Crystal record: AsInO3 (Pna21)

This crystal was derived from BiInO3 (Pna21) by replacing Bi by As.

r2SCAN: meta-GGA DFT (our DFT code), gave the structure
HSE06: hybrid DFT (our DFT code), at the r2SCAN geometry
PBEsol: plane-wave DFT (our DFT code), relaxed for itself
MACE-MPA-0: machine-learned potential, relaxed for itself

Computing times, on virtual CPUs of a shared AMD EPYC server
Method | k-points | One run
r2SCAN (our DFT code) | 4×4×3 | 96 s on 1 CPU
PBEsol (our DFT code) | 4×4×3 | 64 s on 1 CPU
r2SCAN (our DFT code, second run) | 4×4×3 | 50 s on 1 CPU
SCAN+rVV10 (VASP) | 4×4×3 | not given
PBEsol0 (our DFT code) | 2×2×2 | 88 s on 1 CPU
HSE06 (our DFT code) | 2×2×2 | 86 s on 1 CPU
MACE-MPA-0 | n/a | under 1 s on 1 CPU
One run is the wall time to compute the 20-atom cell from scratch, at fixed geometry with those k-points, plus any analysis of its bands, orbitals and charges, which differs between methods.

data_AsInO3
_symmetry_space_group_name_H-M 'Pna21'
_symmetry_Int_Tables_number 33
_cell_length_a 6.082
_cell_length_b 5.275
_cell_length_c 8.023
_cell_angle_alpha 90
_cell_angle_beta 90
_cell_angle_gamma 90
loop_
_atom_site_label
_atom_site_fract_x
_atom_site_fract_y
_atom_site_fract_z
O1 0.4681 0.1633 0.4677
O2 0.1721 0.1383 0.7183
O3 0.1635 0.1443 0.1338
In1 0.487 0.0098 0.2226
As1 0.0576 0.0194 0.5222

In has 6 O at 2.13 to 2.26 Å; As has 3 O at 1.81 to 1.83 Å.

Band gap (eV): r2SCAN gives 2.73, HSE06 gives 3.53, PBEsol gives 2.21
Formation energy (eV/atom): r2SCAN gives −1.484, PBEsol gives −1.374, MACE-MPA-0 gives −1.465
Volume per atom (Å³): r2SCAN gives 12.87, PBEsol gives 12.75, MACE-MPA-0 gives 13.55
Mean static permittivity: r2SCAN gives 12.3, PBEsol gives 14.3
Bulk modulus (GPa): PBEsol gives 98, MACE-MPA-0 gives 82
Harmonic-mean electron mass (m_e): r2SCAN gives 1.016, PBEsol gives 1.071
Mean electronic permittivity: r2SCAN gives 4.55, PBEsol gives 5.16

In r2SCAN the gap is indirect; the valence edge is mainly O p.

At 0 K, r2SCAN finds no imaginary vibration at the zone centre.